Relaxed structures: CaS

One point defect at a time was put into CaS: Ca vacancy; S vacancy. The perfect cell has 32 atoms. Its lattice was held, and the atoms relaxed.

A neutral Ca vacancy in CaS (Fm-3m), 32-atom cell, spin-polarized, relaxed in PBEsol (GPAW):
{"group": "Im-3m", "cell": {"a": 11.282}, "sites": [["Ca", "6b", 0, 0, 0.5], ["Ca", "24h", 0, 0.2473, 0.2473], ["S", "8c", 0.25, 0.25, 0.25], ["S", "12d", 0, 0.25, 0.5], ["S", "12e", 0, 0, 0.2566]]}

A neutral S vacancy in CaS (Fm-3m), 32-atom cell, relaxed in PBEsol (GPAW):
{"group": "Im-3m", "cell": {"a": 11.282}, "sites": [["Ca", "8c", 0.25, 0.25, 0.25], ["Ca", "12d", 0, 0.25, 0.5], ["Ca", "12e", 0, 0, 0.2494], ["S", "6b", 0, 0, 0.5], ["S", "24h", 0, 0.2497, 0.2497]]}
